Relaxed structures: Sn3SeTe2

Hydrostatic pressure was applied to Sn3SeTe2. The atoms and the lattice relaxed at each pressure.

Sn3SeTe2 (I4/mmm), unstable to distortion according to a learned potential, relaxed in mBEEF (VASP):
{"group": "I4/mmm", "cell": {"a": 4.411, "c": 18.681}, "sites": [["Se", "2b", 0, 0, 0.5], ["Sn", "2a", 0, 0, 0], ["Sn", "4e", 0, 0, 0.3399], ["Te", "4e", 0, 0, 0.1681]]}

Sn3SeTe2 (I4/mmm), at 1 GPa, relaxed in r2SCAN (VASP):
{"group": "I4/mmm", "cell": {"a": 4.4, "c": 18.62}, "sites": [["Se", "2b", 0, 0, 0.5], ["Sn", "2a", 0, 0, 0], ["Sn", "4e", 0, 0, 0.3399], ["Te", "4e", 0, 0, 0.1684]]}

Sn3SeTe2 (I4/mmm), at 1 GPa, relaxed in PBEsol (VASP):
{"group": "I4/mmm", "cell": {"a": 4.347, "c": 18.407}, "sites": [["Se", "2b", 0, 0, 0.5], ["Sn", "2a", 0, 0, 0], ["Sn", "4e", 0, 0, 0.3402], ["Te", "4e", 0, 0, 0.169]]}

Sn3SeTe2 (I4/mmm), at 1 GPa, relaxed in mBEEF (VASP):
{"group": "I4/mmm", "cell": {"a": 4.378, "c": 18.548}, "sites": [["Se", "2b", 0, 0, 0.5], ["Sn", "2a", 0, 0, 0], ["Sn", "4e", 0, 0, 0.3402], ["Te", "4e", 0, 0, 0.1683]]}

Sn3SeTe2 (I4/mmm), at 2 GPa, relaxed in r2SCAN (VASP):
{"group": "I4/mmm", "cell": {"a": 4.373, "c": 18.507}, "sites": [["Se", "2b", 0, 0, 0.5], ["Sn", "2a", 0, 0, 0], ["Sn", "4e", 0, 0, 0.34], ["Te", "4e", 0, 0, 0.1686]]}

Sn3SeTe2 (I4/mmm), at 2 GPa, relaxed in PBEsol (VASP):
{"group": "I4/mmm", "cell": {"a": 4.321, "c": 18.304}, "sites": [["Se", "2b", 0, 0, 0.5], ["Sn", "2a", 0, 0, 0], ["Sn", "4e", 0, 0, 0.3403], ["Te", "4e", 0, 0, 0.1691]]}

Sn3SeTe2 (I4/mmm), at 2 GPa, relaxed in mBEEF (VASP):
{"group": "I4/mmm", "cell": {"a": 4.346, "c": 18.396}, "sites": [["Se", "2b", 0, 0, 0.5], ["Sn", "2a", 0, 0, 0], ["Sn", "4e", 0, 0, 0.3401], ["Te", "4e", 0, 0, 0.1685]]}

Sn3SeTe2 (I4/mmm), at 3 GPa, relaxed in r2SCAN (VASP):
{"group": "I4/mmm", "cell": {"a": 4.347, "c": 18.4}, "sites": [["Se", "2b", 0, 0, 0.5], ["Sn", "2a", 0, 0, 0], ["Sn", "4e", 0, 0, 0.3399], ["Te", "4e", 0, 0, 0.1687]]}

Sn3SeTe2 (I4/mmm), at 3 GPa, relaxed in PBEsol (VASP):
{"group": "I4/mmm", "cell": {"a": 4.297, "c": 18.204}, "sites": [["Se", "2b", 0, 0, 0.5], ["Sn", "2a", 0, 0, 0], ["Sn", "4e", 0, 0, 0.3404], ["Te", "4e", 0, 0, 0.1693]]}

Sn3SeTe2 (I4/mmm), at 3 GPa, relaxed in mBEEF (VASP):
{"group": "I4/mmm", "cell": {"a": 4.32, "c": 18.296}, "sites": [["Se", "2b", 0, 0, 0.5], ["Sn", "2a", 0, 0, 0], ["Sn", "4e", 0, 0, 0.3401], ["Te", "4e", 0, 0, 0.1687]]}

Sn3SeTe2 (I4/mmm), at 4 GPa, relaxed in r2SCAN (VASP):
{"group": "I4/mmm", "cell": {"a": 4.324, "c": 18.302}, "sites": [["Se", "2b", 0, 0, 0.5], ["Sn", "2a", 0, 0, 0], ["Sn", "4e", 0, 0, 0.3399], ["Te", "4e", 0, 0, 0.1688]]}

Sn3SeTe2 (I4/mmm), at 4 GPa, relaxed in PBEsol (VASP):
{"group": "I4/mmm", "cell": {"a": 4.275, "c": 18.111}, "sites": [["Se", "2b", 0, 0, 0.5], ["Sn", "2a", 0, 0, 0], ["Sn", "4e", 0, 0, 0.3404], ["Te", "4e", 0, 0, 0.1695]]}

Sn3SeTe2 (I4/mmm), at 4 GPa, relaxed in mBEEF (VASP):
{"group": "I4/mmm", "cell": {"a": 4.295, "c": 18.203}, "sites": [["Se", "2b", 0, 0, 0.5], ["Sn", "2a", 0, 0, 0], ["Sn", "4e", 0, 0, 0.3401], ["Te", "4e", 0, 0, 0.1688]]}
